Relaxed structures: GaAlN2

In GaAlN2, one N atom in 18 (site 4 of 6) was replaced by C, O or As. All runs used one cell of 36 atoms, in which the atoms and the lattice relaxed.

GaAlN2 (Cm), relaxed in PBE (VASP):
{"group": "Cm", "cell": {"a": 11.656, "b": 3.172, "c": 7.52, "beta": 105.0}, "sites": [["Al", "2a", 0.0532, 0.5, 0.1129], ["Al", "2a", 0.3893, 0.5, 0.7788], ["Al", "2a", 0.4447, 0.5, 0.3891], ["Ga", "2a", 0.1088, 0.5, 0.7228], ["Ga", "2a", 0.2224, 0, 0.4441], ["Ga", "2a", 0.2783, 0, 0.0556], ["N", "2a", 0.0093, 0, 0.6478], ["N", "2a", 0.0665, 0, 0.2596], ["N", "2a", 0.1778, 0.5, 0.9903], ["N", "2a", 0.2398, 0.5, 0.602], ["N", "2a", 0.3535, 0, 0.3213], ["N", "2a", 0.4065, 0, 0.9257]]}

C substituting for N (site 4 of 6) in GaAlN2 (Cm), 1 in 18, spin-polarized, relaxed in PBE (VASP):
36
Lattice="1.9801 0 -7.2801 -5.8552 4.7664 -0.0013 5.8552 4.7664 0.0013" pbc="T T T"
Ga 5.146 3.178 -6.894
Ga -0.728 4.767 -6.875
Ga 5.127 6.355 -6.873
Al 2.382 1.6 -6.459
Al 2.382 4.756 -6.459
Al 2.37 7.944 -6.452
N 2.215 3.178 -5.39
N -3.584 4.782 -5.394
N 2.271 6.34 -5.393
N -0.375 1.6 -4.939
N -0.375 4.756 -4.939
C -0.404 7.944 -4.948
Al 0.562 3.178 -4.445
Al 6.458 4.8 -4.447
Al 0.603 6.322 -4.448
Ga 3.707 3.178 -4.053
Ga -2.14 4.774 -4.042
Ga 3.715 6.347 -4.041
N -2.265 3.178 -2.898
N 3.574 4.772 -2.88
N -2.281 6.349 -2.882
N 0.795 3.178 -2.559
N -5.047 4.774 -2.557
N 0.808 6.348 -2.556
Ga 1.822 1.596 -2.018
Ga 1.822 4.759 -2.018
Ga 1.821 7.944 -2.017
Al -0.867 3.178 -1.607
Al 4.994 4.768 -1.616
Al -0.861 6.354 -1.618
N -0.936 7.944 -0.563
N -0.953 1.587 -0.539
N -0.953 4.768 -0.539
N -3.76 3.178 -0.069
N 2.094 4.769 -0.078
N -3.761 6.353 -0.079

O substituting for N (site 4 of 6) in GaAlN2 (Cm), 1 in 18, relaxed in PBE (VASP):
36
Lattice="1.9829 0 -7.2913 -5.868 4.7667 -0.0026 5.868 4.7667 0.0026" pbc="T T T"
Ga 5.136 3.178 -6.955
Ga -0.719 4.765 -6.893
Ga 5.149 6.357 -6.891
Al 2.38 1.59 -6.466
Al 2.38 4.765 -6.466
Al 2.389 7.945 -6.471
N 2.208 3.178 -5.404
N -3.621 4.766 -5.402
N 2.247 6.356 -5.399
N -0.378 1.574 -4.949
N -0.378 4.782 -4.949
O -0.243 7.944 -4.931
Al 0.536 3.178 -4.456
Al 6.466 4.796 -4.444
Al 0.598 6.326 -4.447
Ga -2.153 4.772 -4.055
Ga 3.715 6.35 -4.053
Ga 3.622 3.178 -4.017
N -2.262 3.178 -2.908
N 3.589 4.772 -2.887
N -2.278 6.35 -2.89
N 0.803 3.178 -2.573
N -5.07 4.756 -2.577
N 0.798 6.367 -2.575
Ga 1.811 1.58 -2.011
Ga 1.811 4.776 -2.011
Ga 1.838 7.945 -2.021
Al -0.859 3.178 -1.619
Al 5.009 4.767 -1.619
Al -0.859 6.356 -1.622
N -0.944 1.587 -0.547
N -0.944 4.769 -0.547
N -0.945 7.944 -0.545
N -3.764 3.178 -0.069
N 2.101 4.767 -0.052
N -3.767 6.356 -0.055

As substituting for N (site 4 of 6) in GaAlN2 (Cm), 1 in 18, relaxed in PBE (VASP):
36
Lattice="1.9924 0 -7.3677 -5.9213 4.8356 -0.0095 5.9213 4.8356 0.0095" pbc="T T T"
Ga 5.165 3.224 -7.238
Ga -0.751 4.837 -6.96
Ga 5.171 6.446 -6.951
Al 2.416 1.64 -6.553
Al 2.416 4.808 -6.553
Al 2.383 8.059 -6.523
N 2.168 3.224 -5.46
N -3.567 4.892 -5.473
N 2.354 6.391 -5.463
N -0.384 1.666 -4.998
N -0.384 4.782 -4.998
As -0.414 8.059 -5.013
Al 0.517 3.224 -4.503
Al 6.669 5.088 -4.434
Al 0.748 6.195 -4.444
Ga -2.143 4.853 -4.082
Ga 3.779 6.43 -4.073
Ga 3.474 3.224 -3.957
N -2.293 3.224 -2.94
N 3.571 4.867 -2.867
N -2.35 6.416 -2.877
N 0.803 3.224 -2.593
N -5.094 4.867 -2.578
N 0.827 6.416 -2.568
Ga 1.807 1.594 -2.004
Ga 1.807 4.854 -2.004
Ga 1.833 8.059 -2.045
Al -0.863 6.435 -1.659
Al -0.888 3.224 -1.626
Al 5.059 4.848 -1.649
N -0.906 8.059 -0.634
N -0.963 1.61 -0.547
N -0.963 4.838 -0.547
N -3.805 3.224 -0.076
N 2.103 4.853 -0.104
N -3.818 6.43 -0.113
